CaCr2O4 (Pnma)

The starting structure is Materials Project mp-540593.

Method
VASP relaxed the atoms and the lattice in PBE+U, with PBE PAW potentials (O, Ca_pv, Cr_pv), a 520 eV cutoff, Gaussian smearing of 0.05 eV, U = 3.7 eV on Cr d and 3×8×2 k-points along the computed cell's own vectors. r2SCAN was run once at that geometry, with no U, from the same starting spins. Its potential for Cr has the 3p shell in the core. The spins are collinear and spin–orbit coupling is left out, so no moment has an orbital part. An atom's moment is the part within a sphere round it, so the atoms' moments needn't add up to the cell's. In a test, such moments on V to Ni lay typically 0.2 to 0.4 μB from measured ordered moments. In a test, a search of spin orders like the one below ended with antiparallel spins for three in four known antiferromagnets, and with parallel ones for seven in eight ferromagnets.

Computing times, on virtual CPUs of a shared Intel Xeon server
Method | k-points | Work | Runs | Total CPU time
PBE+U (VASP) | 3×8×2 | 1 cell of 28 atoms, relaxed | 6 | 3.5 h
r2SCAN (VASP) | 3×8×2 | 1 cell of 28 atoms, fixed geometry | 1 | 66 min
A total includes any relaxation, mostly from another method's geometry, and further runs for band edges, spin states, other properties or references, whose cells and meshes can differ.

The PBE+U formation energy is against the pure elements, each relaxed by the same method but with no U on Cr. It includes the fitted corrections of Wang et al. (2021) that the Materials Project uses: −0.687 eV for each O and −1.999 eV for each Cr. In a test on known compounds, such values lay typically 0.05 eV per atom from measured enthalpies, and over 0.18 in one case of ten. It doesn't show whether the crystal is stable against other compounds.

Structure
The crystal is orthorhombic (Pnma). Its 28-atom cell in extended XYZ format, in Å:
28
Lattice="9.1904 0 0 0 3.0334 0 0 0 10.7835" pbc="T T T"
O 2.741 0.758 9.024
O 6.45 2.275 1.759
O 7.336 0.758 7.151
O 1.855 2.275 3.632
O 3.512 0.758 5.656
O 5.678 2.275 5.127
O 8.107 0.758 10.519
O 1.083 2.275 0.264
O 8.935 0.758 2.31
O 0.256 2.275 8.473
O 4.339 0.758 3.082
O 4.851 2.275 7.702
O 0.756 0.758 6.184
O 8.434 2.275 4.599
O 5.351 0.758 9.991
O 3.839 2.275 0.793
Ca 6.803 0.758 3.682
Ca 2.387 2.275 7.102
Ca 2.208 0.758 1.71
Ca 6.982 2.275 9.074
Cr 5.145 0.758 1.222
Cr 4.046 2.275 9.561
Cr 0.772 0.758 9.693
Cr 8.418 2.275 1.091
Cr 0.55 0.758 4.17
Cr 8.641 2.275 6.614
Cr 5.367 0.758 6.482
Cr 3.823 2.275 4.301

Spin moments in μB, in the same order of atoms:
PBE+U: −0.03 −0.03 0.03 0.03 0.04 0.04 −0.04 −0.04 −0.01 −0.01 0.01 0.01 0.04 0.04 −0.04 −0.04 0.00 0.00 0.00 0.00 2.95 2.95 2.95 2.95 −2.95 −2.95 −2.95 −2.95
r2SCAN: 0.00 0.00 0.00 0.00 0.01 0.01 −0.01 −0.01 0.01 0.01 −0.01 −0.01 0.01 0.01 −0.01 −0.01 0.00 0.00 0.00 0.00 2.89 2.89 2.88 2.88 −2.89 −2.89 −2.88 −2.88

Results
Net spin moment of the 28-atom cell: PBE+U gives 0.00 μB, r2SCAN gives 0.00 μB
Formation energy: PBE+U gives −2.699 eV/atom
Volume: PBE+U gives 10.74 Å³ per atom

In PBE+U the state given has antiparallel spins that cancel, and a gap at the computed k-points. Its spins started with sizes of 4 μB on Cr. The crystal was first relaxed from a start with parallel spins, and two other patterns of signs were then tried at that geometry. The lower lay 2 meV per atom of Cr below the first state, so it was relaxed in its turn and is the one given. The first had parallel spins, with a net moment of 24.00 μB for this cell. So small a difference leaves the true order open. The relaxation kept the symmetry of the atoms and their starting spins. Any distortions of under 0.02 Å were then averaged out.

Experiment
The measured lattice constant a is 9.094 Å (Hörkner and Müller-Buschbaum, 1976), while PBE+U gives 9.190 Å. The measured lattice constant b is 2.96 Å (Hörkner and Müller-Buschbaum, 1976), while PBE+U gives 3.033 Å. The measured lattice constant c is 10.639 Å (Hörkner and Müller-Buschbaum, 1976), while PBE+U gives 10.783 Å. The measured formation enthalpy is −2.71 eV/atom at 298 K (quoted by Wang et al., 2021; it is an enthalpy at finite temperature), while PBE+U gives −2.699 eV/atom. The measured ordered moment of Cr is 2.88 μB at 2 K (Damay et al., 2010; it includes the orbital moment), while PBE+U gives 2.95 μB.